Relaxed structures: Mo

In pure Mo, every Mo atom was replaced by Cu, Nb or W. Each began in the structure of Mo, and the atoms and the lattice relaxed within its symmetry.

Nb (Fm-3m), unstable to distortion according to a learned potential, relaxed in PBEsol (VASP):
{"group": "Fm-3m", "cell": {"a": 4.185}, "sites": [["Nb", "4a", 0, 0, 0]]}

Nb (Fm-3m), unstable to distortion according to a learned potential, relaxed in r2SCAN (VASP):
{"group": "Fm-3m", "cell": {"a": 4.232}, "sites": [["Nb", "4a", 0, 0, 0]]}

W (Fm-3m), unstable to distortion according to a learned potential, relaxed in PBEsol (VASP):
{"group": "Fm-3m", "cell": {"a": 3.986}, "sites": [["W", "4a", 0, 0, 0]]}
